Crystal record: PrCr2GaC (Cmcm)

The starting structure is that of YFe2SiC (Cmcm), with Y replaced by Pr, Fe replaced by Cr, and Si replaced by Ga.

VASP relaxed the atoms and the lattice in PBE, with PBE PAW potentials (C, Cr_pv, Ga_d, Pr_3), a 520 eV cutoff, Gaussian smearing of 0.1 eV and 7×7×4 k-points along the computed cell's own vectors. The spins are collinear and spin–orbit coupling is left out, so no moment has an orbital part. An atom's moment is the part within a sphere round it, so the atoms' moments needn't add up to the cell's. In a test, a search of spin orders like the one below ended with antiparallel spins for three in four known antiferromagnets, and with parallel ones for seven in eight ferromagnets.

Computing times, on virtual CPUs of a shared Intel Xeon server
Method | k-points | Work | Runs | Total CPU time
PBE (VASP) | 7×7×4 | 1 cell of 10 atoms, relaxed | 8 | 5 h
A total includes any relaxation, mostly from another method's geometry, and further runs for band edges, spin states, other properties or references, whose cells and meshes can differ.

The 4f electrons of Pr are frozen in the core, as in Pr³⁺, so no computed moment includes theirs. By Hund's rules the free ion has 3.2 μB, from spin and orbit together, and a crystal's field can lower that. The PBE formation energy is against the pure elements, each relaxed by the same method, and has no fitted corrections. In a test on known compounds, such values lay typically 0.05 eV per atom from measured enthalpies, and over 0.18 in one case of ten. It doesn't show whether the crystal is stable against other compounds.

Property | Method and value
Net spin moment of the 10-atom cell, without the 4f electrons of Pr | PBE gives 0.00 μB
Formation energy | PBE gives −0.068 eV/atom
Volume | PBE gives 15.50 Å³ per atom

In PBE the state given has no atom with a moment of 0.1 μB or more, and no gap or one of under 0.1 eV. Its spins started with sizes of 3 μB on Cr. The crystal was first relaxed from a start with parallel spins, and two other patterns of signs were then tried at that geometry. The first state is the one given. The nearest other had antiparallel spins that cancel, and lay within 1 meV per atom of Cr of it, above or below. So small a difference leaves the true order open. The relaxation kept the symmetry of the atoms and their starting spins. Any distortions of under 0.02 Å were then averaged out.

The crystal is orthorhombic (Cmcm). Its 10-atom cell in fractional coordinates:
a, b, c = 5.628, 5.628, 7.688 Å; α, β, γ = 90°, 90°, 140.47°
C 0 0 0.5
C 0 0 0
Cr 0.8233 0.1767 0.5543
Cr 0.1767 0.8233 0.4457
Cr 0.1767 0.8233 0.0543
Cr 0.8233 0.1767 0.9457
Ga 0.2563 0.7437 0.75
Ga 0.7437 0.2563 0.25
Pr 0.5332 0.4668 0.75
Pr 0.4668 0.5332 0.25

Spin moments in μB, without the 4f electrons of Pr, in the same order of atoms:
PBE: 0.00 0.00 0.00 0.00 0.00 0.00 0.00 0.00 0.00 0.00